Relaxed structures: HfC

The amount of N in strained HfC was varied, by putting it in place of one C atom in cells of 32, 16 and 8 atoms. In each cell the atoms and the lattice normal to the strained plane relaxed.

HfC (I4/mmm), under +1% of biaxial strain in the (001) plane, relaxed in PBEsol (VASP):
{"group": "I4/mmm", "cell": {"a": 3.289, "c": 4.586}, "sites": [["C", "2b", 0, 0, 0.5], ["Hf", "2a", 0, 0, 0]]}

N substituting for C in HfC (I4/mmm), under +1% of biaxial strain in the (001) plane, 6.25% N, relaxed in PBEsol (VASP):
{"group": "I4/mmm", "cell": {"a": 9.302, "c": 9.157}, "sites": [["C", "2a", 0, 0, 0], ["C", "4c", 0, 0.5, 0], ["C", "8h", 0.2494, 0.2494, 0.5], ["C", "16n", 0, 0.2493, 0.2507], ["Hf", "4d", 0, 0.5, 0.25], ["Hf", "4e", 0, 0, 0.2502], ["Hf", "8f", 0.25, 0.25, 0.25], ["Hf", "8i", 0, 0.2498, 0], ["Hf", "8j", 0, 0.2509, 0.5], ["N", "2b", 0, 0, 0.5]]}

N substituting for C in HfC (I4/mmm), under +1% of biaxial strain in the (001) plane, 12.5% N, relaxed in PBEsol (VASP):
{"group": "I4/mmm", "cell": {"a": 6.578, "c": 9.139}, "sites": [["C", "2b", 0, 0, 0.5], ["C", "4c", 0, 0.5, 0], ["C", "8f", 0.25, 0.25, 0.25], ["Hf", "4d", 0, 0.5, 0.25], ["Hf", "4e", 0, 0, 0.2498], ["Hf", "8h", 0.2489, 0.2489, 0.5], ["N", "2a", 0, 0, 0]]}

N substituting for C in HfC (I4/mmm), under +1% of biaxial strain in the (001) plane, 25% N, relaxed in PBEsol (VASP):
8
Lattice="3.2888 -3.2888 0 3.2888 3.2888 0 0 -3.2888 4.5541" pbc="T T T"
Hf 3.289 -3.289 0.003
C 1.644 -1.644 0
C 1.644 1.644 0
C 3.289 -3.289 2.277
Hf 1.644 -1.644 2.277
Hf 4.933 -1.644 2.277
N 3.289 0 2.277
Hf 3.289 -3.289 4.551
